Relaxed structures: RhAl3

Films of RhAl3 with (111) faces were cut to different thicknesses. Each has the bulk's composition, and bare surfaces. The in-plane lattice was held at the bulk's, and all atoms relaxed.

The (111) surface of RhAl3 (Pm-3m), 4.4 Å film, relaxed in PBEsol (VASP):
8
Lattice="5.435 0 0 -2.7175 4.7069 0 0 0 15.2176" pbc="T T F"
Al 1.384 0.799 6.455
Al 4.051 0.799 6.455
Rh 0 3.138 6.543
Al 2.718 3.109 6.455
Rh 2.718 1.569 8.675
Al 0 1.598 8.762
Al -1.333 3.908 8.762
Al 1.333 3.908 8.762

The (111) surface of RhAl3 (Pm-3m), 6.7 Å film, relaxed in PBEsol (VASP):
12
Lattice="5.435 0 0 -2.7175 4.7069 0 0 0 17.4351" pbc="T T F"
Al 1.373 0.793 6.39
Al 4.062 0.793 6.39
Al 2.718 3.121 6.39
Rh 0 3.138 6.64
Al 0 1.569 8.718
Rh 2.718 1.569 8.718
Al -1.359 3.922 8.718
Al 1.359 3.922 8.718
Rh 0 0 10.795
Al 2.718 0.016 11.045
Al 1.373 2.345 11.045
Al 4.062 2.345 11.045

The (111) surface of RhAl3 (Pm-3m), 8.9 Å film, relaxed in PBEsol (VASP):
16
Lattice="5.435 0 0 -2.7175 4.7069 0 0 0 19.6527" pbc="T T F"
Al 1.381 0.797 6.384
Al 4.054 0.797 6.384
Al 2.718 3.112 6.384
Rh 0 3.138 6.64
Al 0 1.567 8.688
Al -1.36 3.923 8.688
Al 1.36 3.923 8.688
Rh 2.718 1.569 8.794
Rh 0 0 10.858
Al 2.718 0.002 10.965
Al 1.36 2.353 10.965
Al 4.075 2.353 10.965
Rh 0 3.138 13.013
Al 1.337 0.772 13.268
Al 4.098 0.772 13.268
Al 2.718 3.164 13.268

The (111) surface of RhAl3 (Pm-3m), 11.1 Å film, relaxed in PBEsol (VASP):
20
Lattice="5.435 0 0 -2.7175 4.7069 0 0 0 21.8703" pbc="T T F"
Al 1.383 0.798 6.375
Al 4.052 0.798 6.375
Al 2.718 3.11 6.375
Rh 0 3.138 6.627
Al 0 1.561 8.671
Al -1.366 3.926 8.671
Al 1.366 3.926 8.671
Rh 2.718 1.569 8.832
Rh 0 0 10.935
Al 2.718 0 10.935
Al -1.359 2.353 10.935
Al 1.359 2.353 10.935
Rh 0 3.138 13.038
Al 1.352 0.78 13.2
Al 4.083 0.78 13.2
Al 2.718 3.146 13.2
Rh 2.718 1.569 15.243
Al 0 1.597 15.495
Al -1.335 3.908 15.495
Al 1.335 3.908 15.495
